Relaxed structures: MgZnSnO4

In MgZnSnO4, one O atom in 16 (site 5 of 6) was replaced by F or S. All runs used one cell of 28 atoms, in which the atoms and the lattice relaxed.

MgZnSnO4 (Cm), relaxed in r2SCAN:
{"group": "Cm", "cell": {"a": 10.531, "b": 6.046, "c": 6.149, "beta": 124.5}, "sites": [["Mg", "2a", 0.0056, 0.5, 0.4984], ["Mg", "2a", 0.3694, 0.5, 0.1063], ["O", "2a", 0.2369, 0.5, 0.2394], ["O", "2a", 0.2399, 0.5, 0.7191], ["O", "2a", 0.2605, 0, 0.7529], ["O", "2a", 0.2626, 0, 0.2879], ["O", "4b", 0.0013, 0.2661, 0.2446], ["O", "4b", 0.4977, 0.2345, 0.7497], ["Sn", "2a", 0.0034, 0.5, 0.011], ["Sn", "2a", 0.1336, 0, 0.9006], ["Zn", "4b", 0.2449, 0.2617, 0.4979]]}

MgZnSnO4 (Cm), relaxed in PBEsol:
{"group": "Cm", "cell": {"a": 10.538, "b": 6.051, "c": 6.16, "beta": 124.49}, "sites": [["Mg", "2a", 0.006, 0.5, 0.4986], ["Mg", "2a", 0.3692, 0.5, 0.1049], ["O", "2a", 0.2374, 0.5, 0.24], ["O", "2a", 0.2401, 0.5, 0.7181], ["O", "2a", 0.2598, 0, 0.7512], ["O", "2a", 0.2631, 0, 0.2909], ["O", "4b", 0.0013, 0.2659, 0.2451], ["O", "4b", 0.4972, 0.2346, 0.7484], ["Sn", "2a", 0.0034, 0.5, 0.0111], ["Sn", "2a", 0.1342, 0, 0.9028], ["Zn", "4b", 0.2448, 0.262, 0.4977]]}

F substituting for O (site 5 of 6) in MgZnSnO4 (Cm), 1 in 16, relaxed in r2SCAN:
28
Lattice="-0.0084 -6.0872 -0.0097 -5.3108 3.0362 -0.0208 1.6964 -3.0575 -10.2008" pbc="T T T"
Sn -3.622 -3.057 -10.179
Mg -0.083 -3.077 -9.674
O 0.819 -7.535 -8.999
O 0.844 -4.691 -8.955
O -1.965 -3.093 -8.993
O -1.846 -6.106 -8.757
Zn -2.864 -4.57 -7.757
Mg -0.008 -6.143 -7.721
Zn -2.751 -1.638 -7.673
O -3.611 -3.101 -6.584
F -0.926 -4.72 -6.475
O -0.989 -1.373 -6.402
O -3.384 0 -6.403
Sn 0.055 -2.914 -5.523
Sn -1.84 -0.077 -5.024
Mg -3.57 -3.05 -4.604
O -0.152 -6.079 -3.94
O -2.654 -4.684 -3.915
O -2.682 -1.454 -3.829
O -0.027 -3.006 -3.501
Zn -0.945 -4.62 -2.585
Zn -0.946 -1.449 -2.525
Mg -3.49 0.001 -2.538
O -1.764 0.016 -1.459
O -1.68 -3.037 -1.252
O -4.455 -1.427 -1.282
O -4.442 1.436 -1.27
Sn -3.543 -3.037 -0.523

F substituting for O (site 5 of 6) in MgZnSnO4 (Cm), 1 in 16, relaxed in PBEsol:
28
Lattice="0.0016 -6.0817 0.0067 -5.3281 3.0423 -0.0236 1.7157 -3.03 -10.215" pbc="T T T"
Sn 1.707 -6.063 -10.169
Mg -0.073 -3.051 -9.695
O 0.832 -7.502 -9
O 0.867 -4.655 -8.956
O -1.957 -3.06 -9
O -1.83 -6.059 -8.734
Zn -2.864 -4.541 -7.772
Mg 0.014 -6.096 -7.718
Zn -2.743 -1.617 -7.689
O -3.602 -3.088 -6.592
F -0.847 -4.618 -6.406
O -0.991 -1.346 -6.433
O -3.374 0.013 -6.434
Sn 0.109 -2.822 -5.504
Sn -1.837 -0.058 -5.031
Mg -3.566 -3.031 -4.609
O -0.136 -6.099 -3.926
O -2.67 -4.676 -3.905
O -2.683 -1.441 -3.839
O -0.042 -3.033 -3.499
Zn -0.942 -4.63 -2.563
Zn -0.956 -1.457 -2.528
Mg -3.503 0.001 -2.541
O -1.774 0.011 -1.467
O -1.681 -3.036 -1.259
O -4.475 -1.423 -1.289
O -4.465 1.439 -1.283
Sn -3.549 -3.028 -0.502

S substituting for O (site 5 of 6) in MgZnSnO4 (Cm), 1 in 16, relaxed in r2SCAN:
28
Lattice="0.0261 -6.131 -0.0825 -5.3621 3.0881 0.0021 1.6987 -3.2113 -10.2843" pbc="T T T"
Sn 1.699 -6.326 -10.316
Mg -0.106 -3.274 -9.75
O -2.016 -3.206 -9.154
O 0.861 -7.777 -9.128
O 0.856 -4.917 -9.144
O -1.876 -6.342 -8.904
Mg 0.008 -6.386 -7.899
Zn -2.863 -4.669 -7.859
Zn -2.86 -1.759 -7.753
O -3.703 -3.213 -6.673
S -0.859 -4.483 -6.634
O -0.989 -1.41 -6.378
O -3.433 -0.037 -6.373
Sn 0.19 -2.737 -5.474
Sn -1.783 -6.149 -5.113
Mg -3.552 -3.042 -4.676
O -0.092 -6.226 -3.962
O -2.715 -4.746 -3.945
O -2.663 -1.451 -3.878
O -0.004 -3.082 -3.551
Zn -0.949 -4.705 -2.641
Zn -0.96 -1.483 -2.544
Mg -3.51 -0.033 -2.55
O -1.793 -0.023 -1.456
O -1.702 -3.119 -1.31
O -4.489 -1.481 -1.32
O -4.499 1.42 -1.314
Sn -3.58 -3.117 -0.59

S substituting for O (site 5 of 6) in MgZnSnO4 (Cm), 1 in 16, relaxed in PBEsol:
28
Lattice="0.0263 -6.1327 -0.0772 -5.3598 3.0892 0.0053 1.7094 -3.2031 -10.297" pbc="T T T"
Sn 1.711 -6.314 -10.324
Mg -0.091 -3.264 -9.766
O 0.875 -7.771 -9.135
O 0.863 -4.905 -9.141
O -1.999 -3.192 -9.148
O -1.87 -6.329 -8.891
Mg 0.016 -6.382 -7.904
Zn -2.85 -4.667 -7.864
Zn -2.85 -1.754 -7.753
O -3.694 -3.214 -6.678
S -0.85 -4.465 -6.636
O -0.989 -1.41 -6.397
O -3.421 -0.042 -6.4
Sn 0.214 -2.711 -5.46
Sn -1.772 -6.142 -5.119
Mg -3.538 -3.034 -4.683
O -0.08 -6.238 -3.962
O -2.732 -4.749 -3.952
O -2.657 -1.445 -3.881
O -0.016 -3.094 -3.535
Zn -0.943 -4.711 -2.635
Mg -3.506 -0.035 -2.552
Zn -0.962 -1.487 -2.549
O -1.784 -0.02 -1.463
O -1.701 -3.118 -1.316
O -4.486 -1.479 -1.321
O -4.498 1.422 -1.318
Sn -3.579 -3.116 -0.572
